Relaxed structures: Si7C

Hydrostatic pressure was applied to Si7C. The atoms and the lattice relaxed at each pressure.

Si7C (Pm), at 2.5 GPa, relaxed in r2SCAN (VASP):
{"group": "Pm", "cell": {"a": 5.995, "b": 3.592, "c": 6.288, "beta": 90.44}, "sites": [["C", "1b", 0.4399, 0.5, 0.6673], ["Si", "1a", 0.0474, 0, 0.1615], ["Si", "1a", 0.4334, 0, 0.167], ["Si", "1a", 0.5449, 0, 0.7992], ["Si", "1a", 0.9404, 0, 0.8149], ["Si", "1b", 0.1177, 0.5, 0.6658], ["Si", "1b", 0.5454, 0.5, 0.3764], ["Si", "1b", 0.9309, 0.5, 0.3478]]}

Si7C (Pm), at 2.5 GPa, relaxed in PBEsol (GPAW):
{"group": "Pm", "cell": {"a": 5.988, "b": 3.583, "c": 6.278, "beta": 90.56}, "sites": [["C", "1b", 0.4416, 0.5, 0.6696], ["Si", "1a", 0.0468, 0, 0.1599], ["Si", "1a", 0.4343, 0, 0.1661], ["Si", "1a", 0.5431, 0, 0.7974], ["Si", "1a", 0.9384, 0, 0.8124], ["Si", "1b", 0.1205, 0.5, 0.6667], ["Si", "1b", 0.5448, 0.5, 0.3786], ["Si", "1b", 0.9305, 0.5, 0.3494]]}

Si7C (Pm), at 5 GPa, relaxed in r2SCAN (VASP):
{"group": "Pm", "cell": {"a": 5.96, "b": 3.565, "c": 6.245, "beta": 90.48}, "sites": [["C", "1b", 0.4405, 0.5, 0.6685], ["Si", "1a", 0.0475, 0, 0.1608], ["Si", "1a", 0.4337, 0, 0.1666], ["Si", "1a", 0.5445, 0, 0.7992], ["Si", "1a", 0.9393, 0, 0.8141], ["Si", "1b", 0.1185, 0.5, 0.666], ["Si", "1b", 0.5454, 0.5, 0.3769], ["Si", "1b", 0.9307, 0.5, 0.3481]]}

Si7C (Pm), at 5 GPa, relaxed in PBEsol (GPAW):
{"group": "Pm", "cell": {"a": 5.951, "b": 3.554, "c": 6.236, "beta": 90.6}, "sites": [["C", "1b", 0.4422, 0.5, 0.6709], ["Si", "1a", 0.047, 0, 0.1588], ["Si", "1a", 0.4347, 0, 0.1657], ["Si", "1a", 0.5426, 0, 0.7975], ["Si", "1a", 0.9372, 0, 0.8113], ["Si", "1b", 0.1212, 0.5, 0.6667], ["Si", "1b", 0.5448, 0.5, 0.3794], ["Si", "1b", 0.9303, 0.5, 0.3495]]}

Si7C (Pm), at 7.5 GPa, relaxed in r2SCAN (VASP):
{"group": "Pm", "cell": {"a": 5.927, "b": 3.539, "c": 6.206, "beta": 90.52}, "sites": [["C", "1b", 0.441, 0.5, 0.6695], ["Si", "1a", 0.0476, 0, 0.16], ["Si", "1a", 0.4341, 0, 0.1662], ["Si", "1a", 0.5441, 0, 0.7991], ["Si", "1a", 0.9383, 0, 0.8132], ["Si", "1b", 0.1191, 0.5, 0.6661], ["Si", "1b", 0.5453, 0.5, 0.3776], ["Si", "1b", 0.9305, 0.5, 0.3482]]}

Si7C (Pm), at 7.5 GPa, relaxed in PBEsol (GPAW):
{"group": "Pm", "cell": {"a": 5.918, "b": 3.526, "c": 6.199, "beta": 90.64}, "sites": [["C", "1b", 0.4427, 0.5, 0.6722], ["Si", "1a", 0.0471, 0, 0.1576], ["Si", "1a", 0.4352, 0, 0.1656], ["Si", "1a", 0.5422, 0, 0.7978], ["Si", "1a", 0.936, 0, 0.8101], ["Si", "1b", 0.122, 0.5, 0.6666], ["Si", "1b", 0.5448, 0.5, 0.3805], ["Si", "1b", 0.9301, 0.5, 0.3496]]}

Si7C (Pm), at 10 GPa, relaxed in r2SCAN (VASP):
{"group": "Pm", "cell": {"a": 5.896, "b": 3.516, "c": 6.17, "beta": 90.56}, "sites": [["C", "1b", 0.4415, 0.5, 0.6705], ["Si", "1a", 0.0477, 0, 0.1593], ["Si", "1a", 0.4344, 0, 0.1659], ["Si", "1a", 0.5437, 0, 0.7991], ["Si", "1a", 0.9374, 0, 0.8124], ["Si", "1b", 0.1198, 0.5, 0.6662], ["Si", "1b", 0.5453, 0.5, 0.3782], ["Si", "1b", 0.9303, 0.5, 0.3484]]}

Si7C (Pm), at 10 GPa, relaxed in PBEsol (GPAW):
{"group": "Pm", "cell": {"a": 5.887, "b": 3.499, "c": 6.167, "beta": 90.68}, "sites": [["C", "1b", 0.4432, 0.5, 0.6735], ["Si", "1a", 0.0473, 0, 0.1562], ["Si", "1a", 0.4356, 0, 0.1655], ["Si", "1a", 0.5417, 0, 0.7983], ["Si", "1a", 0.9348, 0, 0.8089], ["Si", "1b", 0.1227, 0.5, 0.6663], ["Si", "1b", 0.5448, 0.5, 0.3816], ["Si", "1b", 0.9299, 0.5, 0.3497]]}
